Crystal record: Ni4Cu3Zn (I4/mmm)

The starting structure is a calculated one from the Alexandria database (agm005987520).

How was it computed?
Our DFT code relaxed the cell in r2SCAN, with our DFT code's soft PAW datasets, plane waves to 500 eV, Gaussian smearing of 0.1 eV. That geometry also served for the hybrid HSE06 (our DFT code). A copy was also relaxed with PBEsol (our DFT code) and the machine-learned potential PET-OMat-S.

Computing times, on virtual CPUs of a shared AMD EPYC server
Method | k-points | One run
r2SCAN (our DFT code) | 10×10×10 | 77 s on 1 CPU
r2SCAN (VASP) | 10×10×10 | not given
PBEsol (our DFT code) | 10×10×10 | 46 s on 1 CPU
r2SCAN+rVV10 (our DFT code) | 10×10×10 | 43 s on 1 CPU
HSE06 (our DFT code) | 10×10×10 | 37 s on 16 CPUs
HISS (our DFT code) | 10×10×10 | 37 s on 16 CPUs
PET-OMat-S | n/a | under 1 s on 1 CPU
One run is the wall time to compute the 8-atom cell from scratch, at fixed geometry with those k-points, plus any analysis of its bands, orbitals and charges, which differs between methods.

The properties listed below are for a state with no moment on Ni. HSE06 tends to make a metal's bands too wide and its moments too large, so a GGA is often nearer to measurement. The density of states is a broadened average over interpolated bands, and can be 20% or more from the value at the Fermi level itself.

Where are the atoms?
Tetragonal, I4/mmm (No. 139), with a = 3.970 Å, c = 11.206 Å
Ni 8g (0, 1/2, 0.1258)
Cu 2a (0, 0, 0), 4e (0, 0, 0.2487)
Zn 2b (0, 0, 1/2)

What does the calculation predict?
Property | r2SCAN | HSE06 | PBEsol | PET-OMat-S
Formation energy (eV/atom) | 0.005 | n/a | −0.023 | −0.023
Volume per atom (Å³) | 11.04 | n/a | 10.96 | 11.42
Bulk modulus (GPa) | n/a | n/a | 192 | 167
Density of states at E_F (states/eV per atom) | 1.20 | 0.29 | 1.23 | n/a
Shear modulus (GPa) | n/a | n/a | 59 | 47
Debye temperature from elasticity (K) | n/a | n/a | 381 | 342
Highest phonon at Γ (cm⁻¹) | n/a | n/a | 273 | 260

It has no band gap in r2SCAN, and the states at the Fermi level are mainly Ni d. It has none in HSE06 or HISS either. With 13×13×13 k-points in place of 10×10×10, r2SCAN gives a density of states at E_F of 1.10 states/eV per atom.

What is known of its stability?
At 0 K, PBEsol finds no imaginary vibration at the zone centre.